Relaxed structures: CaUSi4

The Ca and U atoms of CaUSi4 were arranged in different patterns on the sites that they share. All patterns used one cell of 24 atoms with 8 of these sites, and the atoms and the lattice relaxed.

CaUSi4 (Pmma), spin-polarized, not the ground state, relaxed in PBEsol:
{"group": "Pmma", "cell": {"a": 3.919, "b": 3.979, "c": 14.036}, "sites": [["Ca", "2e", 0.25, 0, 0.6276], ["Si", "2e", 0.25, 0, 0.0412], ["Si", "2e", 0.25, 0, 0.2034], ["Si", "2f", 0.25, 0.5, 0.2872], ["Si", "2f", 0.25, 0.5, 0.4551], ["U", "2f", 0.25, 0.5, 0.878]]}

CaUSi4 (I-4m2), spin-polarized, relaxed in PBEsol:
{"group": "I-4m2", "cell": {"a": 3.924, "c": 14.29}, "sites": [["Ca", "2c", 0, 0.5, 0.25], ["Si", "4e", 0, 0, 0.4198], ["Si", "4f", 0, 0.5, 0.6659], ["U", "2a", 0, 0, 0]]}
